Relaxed structures: MnCo4Pd

In MnCo4Pd, every Pd atom was replaced by Ni or Pt. Each began in the structure of MnCo4Pd, and the atoms and the lattice relaxed within its symmetry.

MnCo4Ni (P2/m), spin-polarized, relaxed in PBEsol (VASP):
{"group": "P2/m", "cell": {"a": 4.28, "b": 2.453, "c": 6.024, "beta": 90.01}, "sites": [["Co", "2m", 0.3364, 0, 0.3364], ["Co", "2n", 0.1679, 0.5, 0.6621], ["Mn", "1a", 0, 0, 0], ["Ni", "1e", 0.5, 0.5, 0]]}

MnCo4Ni (P2/m), held on the lattice of MnCo4Pd, spin-polarized, relaxed in r2SCAN (VASP):
{"group": "P2/m", "cell": {"a": 4.389, "b": 2.641, "c": 6.302, "beta": 92.39}, "sites": [["Co", "2m", 0.35, 0, 0.665], ["Co", "2n", 0.1677, 0.5, 0.347], ["Mn", "1a", 0, 0, 0], ["Ni", "1e", 0.5, 0.5, 0]]}

MnCo4Ni (P2/m), held on the lattice of MnCo4Pd, spin-polarized, relaxed in PBEsol (VASP):
{"group": "P2/m", "cell": {"a": 4.364, "b": 2.571, "c": 6.196, "beta": 91.27}, "sites": [["Co", "2m", 0.343, 0, 0.6608], ["Co", "2n", 0.1676, 0.5, 0.3432], ["Mn", "1a", 0, 0, 0], ["Ni", "1e", 0.5, 0.5, 0]]}
